Relaxed structures: Ti4Co5Ni

A uniaxial stress strained Ti4Co5Ni along [100]. Positive strain is tensile. The atoms and the rest of the lattice relaxed, so that the only stress is the imposed one.

Ti4Co5Ni (P4/mmm), spin-polarized, unstable to distortion according to a learned potential, relaxed in PBE (VASP):
{"group": "P4/mmm", "cell": {"a": 3.002, "c": 14.104}, "sites": [["Co", "1b", 0, 0, 0.5], ["Co", "2g", 0, 0, 0.0897], ["Co", "2g", 0, 0, 0.2915], ["Ni", "1c", 0.5, 0.5, 0], ["Ti", "2h", 0.5, 0.5, 0.1824], ["Ti", "2h", 0.5, 0.5, 0.3942]]}

Ti4Co5Ni (P4/mmm), +0.8% uniaxial strain along [100], spin-polarized, relaxed in PBE (VASP):
{"group": "Pmmm", "cell": {"a": 2.989, "b": 3.026, "c": 14.079}, "sites": [["Co", "1c", 0, 0, 0.5], ["Co", "2q", 0, 0, 0.0898], ["Co", "2q", 0, 0, 0.2916], ["Ni", "1f", 0.5, 0.5, 0], ["Ti", "2t", 0.5, 0.5, 0.1823], ["Ti", "2t", 0.5, 0.5, 0.3942]]}

Ti4Co5Ni (P4/mmm), +1.6% uniaxial strain along [100], spin-polarized, relaxed in PBE (VASP):
{"group": "Pmmm", "cell": {"a": 2.975, "b": 3.05, "c": 14.048}, "sites": [["Co", "1c", 0, 0, 0.5], ["Co", "2q", 0, 0, 0.0899], ["Co", "2q", 0, 0, 0.2917], ["Ni", "1f", 0.5, 0.5, 0], ["Ti", "2t", 0.5, 0.5, 0.1823], ["Ti", "2t", 0.5, 0.5, 0.3942]]}

Ti4Co5Ni (P4/mmm), +2.4% uniaxial strain along [100], spin-polarized, relaxed in PBE (VASP):
{"group": "Pmmm", "cell": {"a": 2.949, "b": 3.074, "c": 13.938}, "sites": [["Co", "1c", 0, 0, 0.5], ["Co", "2q", 0, 0, 0.0906], ["Co", "2q", 0, 0, 0.292], ["Ni", "1f", 0.5, 0.5, 0], ["Ti", "2t", 0.5, 0.5, 0.1817], ["Ti", "2t", 0.5, 0.5, 0.3941]]}

Ti4Co5Ni (P4/mmm), +2.4% uniaxial strain along [100], other dimensions held, spin-polarized, relaxed in PBE (VASP):
{"group": "Pmmm", "cell": {"a": 3.002, "b": 3.074, "c": 14.104}, "sites": [["Co", "1c", 0, 0, 0.5], ["Co", "2q", 0, 0, 0.0915], ["Co", "2q", 0, 0, 0.2941], ["Ni", "1f", 0.5, 0.5, 0], ["Ti", "2t", 0.5, 0.5, 0.183], ["Ti", "2t", 0.5, 0.5, 0.3948]]}
